Relaxed structures: Mn3Ir2Al3

In Mn3Ir2Al3, every Ir atom was replaced by Co or Rh. Each began in the structure of Mn3Ir2Al3, and the atoms and the lattice relaxed within its symmetry.

Mn3Co2Al3 (P-6m2), held on the lattice of Mn3Ir2Al3, spin-polarized, relaxed in PBE (VASP):
{"group": "P-6m2", "cell": {"a": 4.25, "c": 7.803}, "sites": [["Al", "1f", "2/3", "1/3", 0.5], ["Al", "2h", "1/3", "2/3", 0.1745], ["Co", "1a", 0, 0, 0], ["Co", "1d", "1/3", "2/3", 0.5], ["Mn", "1e", "2/3", "1/3", 0], ["Mn", "2g", 0, 0, 0.3298]]}
